Pd5CuSn4 (P4/mmm)

Pd5CuSn4 was built from Pd5CuIn4 (P4/mmm) by replacing In by Sn.

The geometry is from r2SCAN (VASP, 500 eV cutoff) under symmetry constraints. Values from PBEsol (Quantum ESPRESSO) and the machine-learned potential PET-OMat-S follow a separate relaxation.

Computing times, on virtual CPUs of a shared AMD EPYC server
Method | k-points | One run
r2SCAN (VASP) | 10×10×2 | not given
r2SCAN (GPAW) | 10×10×2 | 5.7 min on 8 CPUs
PBEsol (Quantum ESPRESSO) | 10×10×2 | not given
PET-OMat-S | n/a | under 1 s on 1 CPU
One run is the wall time to compute the 10-atom cell from scratch, at fixed geometry with those k-points, plus any analysis of its bands, orbitals and charges, which differs between methods.

A machine-learned potential finds that this structure, once disturbed, distorts and gains at least 36 meV per atom. The density of states is a broadened average over interpolated bands, and can be 20% or more from the value at the Fermi level itself.

The crystal is tetragonal (P4/mmm). Its primitive cell in extended XYZ format, in Å:
10
Lattice="3.3315 0 0 0 3.3315 0 0 0 15.6497" pbc="T T T"
Cu 1.666 1.666 7.825
Pd 0 0 0
Pd 0 0 3.322
Pd 0 0 12.327
Pd 0 0 6.439
Pd 0 0 9.21
Sn 1.666 1.666 1.68
Sn 1.666 1.666 13.969
Sn 1.666 1.666 5.02
Sn 1.666 1.666 10.63

At 0 K, PET-OMat-S finds it unstable, with imaginary vibration in a supercell of 40 atoms (down to 30i cm⁻¹).

Method | Formation energy (eV/atom) | Volume per atom (Å³) | Bulk modulus (GPa) | Density of states at E_F (states/eV per atom)
r2SCAN | −0.286 | 17.37 | n/a | 0.40
PBEsol | −0.372 | 16.97 | n/a | 0.42
PET-OMat-S | −0.340 | 17.86 | 104 | n/a

It has no band gap in r2SCAN.